Relaxed structures: FeMoPAs

In FeMoPAs, every As atom was replaced by Sb or Bi. Each began in the structure of FeMoPAs, and the atoms and the lattice relaxed within its symmetry.

FeMoPSb (P3m1), held on the lattice of FeMoPAs, relaxed in PBEsol (VASP):
{"group": "P3m1", "cell": {"a": 3.296, "c": 5.813}, "sites": [["Fe", "1b", "1/3", "2/3", 0.5348], ["Mo", "1b", "1/3", "2/3", 0.9706], ["P", "1a", 0, 0, 0.7128], ["Sb", "1c", "2/3", "1/3", 0.2818]]}
